Relaxed structures: TiPdGe

Films of TiPdGe were cut with (10-10) or (11-20) faces. Each has the bulk's composition, and bare surfaces. Indices refer to the conventional cell of the ordered crystal (P63mc). The in-plane lattice was held at the bulk's, and all atoms relaxed.

TiPdGe (P63mc), relaxed in PBEsol (GPAW):
{"group": "P6_3mc", "cell": {"a": 4.184, "c": 6.162}, "sites": [["Ge", "2b", "1/3", "2/3", 0.7746], ["Pd", "2b", "1/3", "2/3", 0.1864], ["Ti", "2a", 0, 0, 0.0009]]}

The (10-10) surface of TiPdGe (P63mc), 10.9 Å film, relaxed in r2SCAN (VASP):
18
Lattice="4.1899 0 0 0 6.3117 0 0 0 22.6625" pbc="T T F"
Ge 0 4.756 6.516
Pd 0 2.161 6.554
Ti 2.095 3.295 7.636
Ti 2.095 6.18 7.645
Ge 0 1.295 8.848
Pd 0 5.071 9.033
Pd 2.095 1.95 10.039
Ge 2.095 4.492 10.194
Ti 0 3.079 11.281
Ti 0 6.235 11.381
Ge 2.095 1.336 12.469
Pd 2.095 5.106 12.624
Pd 0 1.915 13.63
Ge 0 4.451 13.814
Ti 2.095 0.139 15.026
Ti 2.095 3.024 15.018
Ge 0 1.6 16.146
Pd 0 5.317 16.109

The (10-10) surface of TiPdGe (P63mc), 10.9 Å film, relaxed in PBEsol (GPAW):
18
Lattice="4.1843 0 0 0 6.1597 0 0 0 22.6625" pbc="T T F"
Ge 0 4.648 6.502
Pd 0 2.035 6.551
Ti 2.092 3.215 7.633
Ti 2.092 6.068 7.649
Ge 0 1.302 8.871
Pd 0 4.921 9.007
Pd 2.092 1.872 10.047
Ge 2.092 4.421 10.185
Ti 0 3.02 11.292
Ti 0 6.1 11.371
Ge 2.092 1.341 12.478
Pd 2.092 4.952 12.616
Pd 0 1.841 13.656
Ge 0 4.382 13.791
Ti 2.092 0.136 15.029
Ti 2.092 2.988 15.014
Pd 0 5.115 16.112
Ge 0 1.569 16.16

The (11-20) surface of TiPdGe (P63mc), 8.4 Å film, relaxed in r2SCAN (VASP):
24
Lattice="6.3117 0 0 0 7.2572 0 0 0 19.276" pbc="T T F"
Ge 1.424 1.49 6.348
Ge 4.58 5.768 6.348
Pd 5.234 0.934 6.519
Pd 2.078 6.323 6.519
Ti 3.021 3.628 6.681
Ti 6.177 3.63 6.681
Ti 0.066 0.021 8.533
Ge 4.543 2.408 8.456
Ge 1.387 4.849 8.456
Ti 3.221 7.236 8.533
Pd 1.973 2.381 8.726
Pd 5.129 4.876 8.726
Pd 5.129 1.248 10.55
Pd 1.973 6.01 10.55
Ti 0.066 3.65 10.743
Ti 3.221 3.607 10.743
Ge 1.387 1.221 10.82
Ge 4.543 6.036 10.82
Ti 6.177 0.001 12.595
Ti 3.021 7.256 12.595
Pd 2.078 2.694 12.757
Pd 5.234 4.563 12.757
Ge 4.58 2.139 12.928
Ge 1.424 5.118 12.928

The (11-20) surface of TiPdGe (P63mc), 8.4 Å film, relaxed in PBEsol (GPAW):
24
Lattice="6.1597 0 0 0 7.2475 0 0 0 19.276" pbc="T T F"
Ge 1.433 1.432 6.368
Ge 4.513 5.816 6.368
Pd 5.046 1.021 6.48
Pd 1.967 6.226 6.48
Ti 3.005 3.622 6.677
Ti 6.085 3.626 6.677
Ti 0.026 0.005 8.514
Ge 4.467 2.404 8.494
Ge 1.387 4.844 8.494
Ti 3.105 7.243 8.514
Pd 1.891 2.389 8.702
Pd 4.971 4.858 8.702
Pd 4.971 1.234 10.574
Pd 1.891 6.013 10.574
Ge 1.387 1.22 10.782
Ti 0.026 3.628 10.762
Ti 3.105 3.619 10.762
Ge 4.467 6.027 10.782
Ti 6.085 0.002 12.599
Ti 3.005 7.245 12.599
Pd 1.967 2.602 12.796
Pd 5.046 4.645 12.796
Ge 4.513 2.192 12.908
Ge 1.433 5.056 12.908
